Relaxed structures: Cu7Si

In Cu7Si, every Si atom was replaced by Ga or Ge. Each began in the structure of Cu7Si, and the atoms and the lattice relaxed within its symmetry.

Cu7Si (Fm-3m), relaxed in WC (GPAW):
{"group": "Fm-3m", "cell": {"a": 7.185}, "sites": [["Cu", "4a", 0, 0, 0], ["Cu", "24d", 0, 0.25, 0.25], ["Si", "4b", 0, 0, 0.5]]}

Cu7Si (Fm-3m), relaxed in vdW-DF3-opt1 (Quantum ESPRESSO):
{"group": "Fm-3m", "cell": {"a": 7.154}, "sites": [["Cu", "4a", 0, 0, 0], ["Cu", "24d", 0, 0.25, 0.25], ["Si", "4b", 0, 0, 0.5]]}

Cu7Si (Fm-3m), relaxed in r2SCAN+SOC (our DFT code):
{"group": "Fm-3m", "cell": {"a": 7.168}, "sites": [["Cu", "4a", 0, 0, 0], ["Cu", "24d", 0, 0.25, 0.25], ["Si", "4b", 0, 0, 0.5]]}

Cu7Si (Fm-3m), relaxed in HSE12s (our DFT code):
{"group": "Fm-3m", "cell": {"a": 7.277}, "sites": [["Cu", "4a", 0, 0, 0], ["Cu", "24d", 0, 0.25, 0.25], ["Si", "4b", 0, 0, 0.5]]}

Cu7Si (Fm-3m), relaxed in vdW-DF (SIESTA):
{"group": "Fm-3m", "cell": {"a": 7.401}, "sites": [["Cu", "4a", 0, 0, 0], ["Cu", "24d", 0, 0.25, 0.25], ["Si", "4b", 0, 0, 0.5]]}

Cu7Ga (Fm-3m), relaxed in PBEsol (our DFT code):
{"group": "Fm-3m", "cell": {"a": 7.202}, "sites": [["Cu", "4a", 0, 0, 0], ["Cu", "24d", 0, 0.25, 0.25], ["Ga", "4b", 0, 0, 0.5]]}

Cu7Ga (Fm-3m), relaxed in WC (GPAW):
{"group": "Fm-3m", "cell": {"a": 7.244}, "sites": [["Cu", "4a", 0, 0, 0], ["Cu", "24d", 0, 0.25, 0.25], ["Ga", "4b", 0, 0, 0.5]]}

Cu7Ga (Fm-3m), relaxed in vdW-DF3-opt1 (Quantum ESPRESSO):
{"group": "Fm-3m", "cell": {"a": 7.203}, "sites": [["Cu", "4a", 0, 0, 0], ["Cu", "24d", 0, 0.25, 0.25], ["Ga", "4b", 0, 0, 0.5]]}

Cu7Ga (Fm-3m), relaxed in r2SCAN+SOC (our DFT code):
{"group": "Fm-3m", "cell": {"a": 7.227}, "sites": [["Cu", "4a", 0, 0, 0], ["Cu", "24d", 0, 0.25, 0.25], ["Ga", "4b", 0, 0, 0.5]]}

Cu7Ga (Fm-3m), relaxed in HSE06 (our DFT code):
{"group": "Fm-3m", "cell": {"a": 7.326}, "sites": [["Cu", "4a", 0, 0, 0], ["Cu", "24d", 0, 0.25, 0.25], ["Ga", "4b", 0, 0, 0.5]]}

Cu7Ga (Fm-3m), relaxed in HSE12s (our DFT code):
{"group": "Fm-3m", "cell": {"a": 7.353}, "sites": [["Cu", "4a", 0, 0, 0], ["Cu", "24d", 0, 0.25, 0.25], ["Ga", "4b", 0, 0, 0.5]]}

Cu7Ga (Fm-3m), relaxed in vdW-DF (SIESTA):
{"group": "Fm-3m", "cell": {"a": 7.474}, "sites": [["Cu", "4a", 0, 0, 0], ["Cu", "24d", 0, 0.25, 0.25], ["Ga", "4b", 0, 0, 0.5]]}

Cu7Ge (Fm-3m), relaxed in WC (GPAW):
{"group": "Fm-3m", "cell": {"a": 7.254}, "sites": [["Cu", "4a", 0, 0, 0], ["Cu", "24d", 0, 0.25, 0.25], ["Ge", "4b", 0, 0, 0.5]]}

Cu7Ge (Fm-3m), relaxed in vdW-DF3-opt1 (Quantum ESPRESSO):
{"group": "Fm-3m", "cell": {"a": 7.22}, "sites": [["Cu", "4a", 0, 0, 0], ["Cu", "24d", 0, 0.25, 0.25], ["Ge", "4b", 0, 0, 0.5]]}

Cu7Ge (Fm-3m), relaxed in HSE12s (our DFT code):
{"group": "Fm-3m", "cell": {"a": 7.354}, "sites": [["Cu", "4a", 0, 0, 0], ["Cu", "24d", 0, 0.25, 0.25], ["Ge", "4b", 0, 0, 0.5]]}

Cu7Ge (Fm-3m), relaxed in vdW-DF (SIESTA):
{"group": "Fm-3m", "cell": {"a": 7.506}, "sites": [["Cu", "4a", 0, 0, 0], ["Cu", "24d", 0, 0.25, 0.25], ["Ge", "4b", 0, 0, 0.5]]}

Cu7Ga (Fm-3m), held on the lattice of Cu7Si, relaxed in r2SCAN (our DFT code):
{"group": "Fm-3m", "cell": {"a": 7.168}, "sites": [["Cu", "4a", 0, 0, 0], ["Cu", "24d", 0, 0.25, 0.25], ["Ga", "4b", 0, 0, 0.5]]}

Cu7Ga (Fm-3m), held on the lattice of Cu7Si, relaxed in PBEsol (our DFT code):
{"group": "Fm-3m", "cell": {"a": 7.147}, "sites": [["Cu", "4a", 0, 0, 0], ["Cu", "24d", 0, 0.25, 0.25], ["Ga", "4b", 0, 0, 0.5]]}

Cu7Ga (Fm-3m), held on the lattice of Cu7Si, relaxed in WC (GPAW):
{"group": "Fm-3m", "cell": {"a": 7.185}, "sites": [["Cu", "4a", 0, 0, 0], ["Cu", "24d", 0, 0.25, 0.25], ["Ga", "4b", 0, 0, 0.5]]}

Cu7Ga (Fm-3m), held on the lattice of Cu7Si, relaxed in vdW-DF3-opt1 (Quantum ESPRESSO):
{"group": "Fm-3m", "cell": {"a": 7.154}, "sites": [["Cu", "4a", 0, 0, 0], ["Cu", "24d", 0, 0.25, 0.25], ["Ga", "4b", 0, 0, 0.5]]}

Cu7Ga (Fm-3m), held on the lattice of Cu7Si, relaxed in r2SCAN+SOC (our DFT code):
{"group": "Fm-3m", "cell": {"a": 7.168}, "sites": [["Cu", "4a", 0, 0, 0], ["Cu", "24d", 0, 0.25, 0.25], ["Ga", "4b", 0, 0, 0.5]]}

Cu7Ga (Fm-3m), held on the lattice of Cu7Si, relaxed in HSE06 (our DFT code):
{"group": "Fm-3m", "cell": {"a": 7.256}, "sites": [["Cu", "4a", 0, 0, 0], ["Cu", "24d", 0, 0.25, 0.25], ["Ga", "4b", 0, 0, 0.5]]}

Cu7Ga (Fm-3m), held on the lattice of Cu7Si, relaxed in HSE12s (our DFT code):
{"group": "Fm-3m", "cell": {"a": 7.277}, "sites": [["Cu", "4a", 0, 0, 0], ["Cu", "24d", 0, 0.25, 0.25], ["Ga", "4b", 0, 0, 0.5]]}

Cu7Ga (Fm-3m), held on the lattice of Cu7Si, relaxed in vdW-DF (SIESTA):
{"group": "Fm-3m", "cell": {"a": 7.401}, "sites": [["Cu", "4a", 0, 0, 0], ["Cu", "24d", 0, 0.25, 0.25], ["Ga", "4b", 0, 0, 0.5]]}
